Computed properties of Zn2Cd2SSeTe2 (Fmm2)

Zn2Cd2SSeTe2 was built from Cd4SSeTe2 (I-42m) by replacing 50% of the Cd by Zn in an ordered pattern.

How was it computed?
The geometry is from HSE06 (our DFT code, 420 eV cutoff) under symmetry constraints. Values from r2SCAN (our DFT code) and PBEsol+D3(BJ)+U (VASP; U = 5 eV on Zn d) follow a separate relaxation.

Computing times, on virtual CPUs of a shared AMD EPYC server
Method | k-points | One run
HSE06 (our DFT code) | 4×4×4 | 1.9 min on 2 CPUs
r2SCAN (our DFT code) | 5×5×5 | 82 s on 1 CPU
PBEsol+D3(BJ)+U (VASP) | 5×5×5 | not given
r2SCAN+D3(BJ) (VASP) | 5×5×5 | not given
TASK (GPAW) | 5×5×5 | not given
revPBE0 (our DFT code) | 3×3×3 | 91 s on 1 CPU
One run is the wall time to compute the 8-atom cell from scratch, at fixed geometry with those k-points, plus any analysis of its bands, orbitals and charges, which differs between methods. Semilocal runs correct the energies, forces and stresses of HSE06 (our DFT code) and revPBE0 (our DFT code) for a coarse k-mesh, and a single run's time leaves them out.

Spin-orbit coupling is left out of the properties listed below, though the crystal holds Te. The formation energy's elemental references include the S8 molecule.

Where are the atoms?
Orthorhombic, Fmm2 (No. 42), with a = 8.500 Å, b = 8.637 Å, c = 12.194 Å
S 4a (0, 0, 0.5096)
Se 4a (0, 0, 0.0094)
Zn 8d (0.259, 0, 0.1141)
Cd 8c (0, 0.243, 0.3878)
Te 8b (1/4, 1/4, 0.2386)

What does the calculation predict?
Property | HSE06 | r2SCAN | PBEsol+D3(BJ)+U
Band gap (eV) | 1.43 | 1.00 | 0.68
Formation energy (eV/atom) | −0.683 | −0.663 | n/a
Volume per atom (Å³) | 27.98 | 27.69 | 25.92
Harmonic-mean electron mass (m_e) | n/a | 0.117 | 0.097
Harmonic-mean hole mass (m_e) | n/a | 0.25 | 0.20

In HSE06 the gap is direct. revPBE0 typically makes a semiconductor's gap 0.6 eV too wide. The hybrid revPBE0 in our DFT code disagrees on the band gap, giving 2.11 eV. Local-orbital LDA in the program SIESTA disagrees on the formation energy, giving −0.413 eV/atom.

What is known of its stability?
At 0 K, HSE06 finds no imaginary vibration at the zone centre. Its HSE06 energy of mixing from Cd4SSeTe2 and Zn4SSeTe2 in the I-42m structure is +12 meV/atom.